Relaxed structures: Sr2Cu

Films of Sr2Cu were cut with (100) or (101) faces. Each has the bulk's composition, and bare surfaces. The in-plane lattice was held at the bulk's, and all atoms relaxed.

The (100) surface of Sr2Cu (I4/mcm), 11.4 Å film, relaxed in r2SCAN:
18
Lattice="7.688 0 0 0 7.2148 0 0 0 23.3516" pbc="T T F"
Sr 5.145 0 6.565
Sr 2.543 3.607 6.565
Cu 3.844 1.804 8.631
Cu 3.844 5.411 8.631
Sr 1.347 0 8.819
Sr 6.341 3.607 8.819
Sr 5.43 0 10.568
Sr 2.258 3.607 10.568
Cu 0 1.804 11.676
Cu 0 5.411 11.676
Sr 2.258 0 12.783
Sr 5.43 3.607 12.783
Sr 6.341 0 14.533
Sr 1.347 3.607 14.533
Cu 3.844 1.804 14.72
Cu 3.844 5.411 14.72
Sr 2.543 0 16.786
Sr 5.145 3.607 16.786

The (100) surface of Sr2Cu (I4/mcm), 11.4 Å film, relaxed in PBEsol:
18
Lattice="7.5791 0 0 0 7.0084 0 0 0 23.3516" pbc="T T F"
Sr 5.101 0 6.638
Sr 2.478 3.504 6.638
Cu 3.79 1.752 8.669
Cu 3.79 5.256 8.669
Sr 1.306 0 8.888
Sr 6.273 3.504 8.888
Sr 5.338 0 10.591
Sr 2.241 3.504 10.591
Cu 0 1.752 11.676
Cu 0 5.256 11.676
Sr 2.241 0 12.76
Sr 5.338 3.504 12.76
Sr 6.273 0 14.463
Sr 1.306 3.504 14.463
Cu 3.79 1.752 14.683
Cu 3.79 5.256 14.683
Sr 2.478 0 16.714
Sr 5.101 3.504 16.714

The (101) surface of Sr2Cu (I4/mcm), 10.3 Å film, relaxed in r2SCAN:
12
Lattice="6.5241 -0.0233 0 -1.9721 6.2189 0 0 0 21.4051" pbc="T T F"
Sr 4.36 3.221 6.321
Sr 1.463 0.615 7.014
Cu 1.174 3.733 7.327
Cu 2.689 2.738 8.967
Sr 2.636 5.926 9.02
Sr -0.499 3.232 9.833
Sr 1.76 0.611 11.572
Cu 5.097 1.082 12.438
Sr 3.178 4.113 12.385
Cu 0.088 0.11 14.078
Sr -0.201 3.228 14.391
Sr 3.426 0.598 15.084

The (101) surface of Sr2Cu (I4/mcm), 10.3 Å film, relaxed in PBEsol:
12
Lattice="6.4032 -0.0021 0 -1.9157 6.1099 0 0 0 21.4051" pbc="T T F"
Sr 4.291 3.182 6.412
Sr 1.436 0.618 7.104
Cu 1.166 3.71 7.369
Cu 2.671 2.702 9.031
Sr 2.624 5.865 9.067
Sr -0.454 3.202 9.853
Sr 1.705 0.581 11.552
Sr 3.114 4.027 12.338
Cu 4.982 1.079 12.374
Cu 0.085 0.073 14.036
Sr -0.185 3.165 14.301
Sr 3.362 0.6 14.993
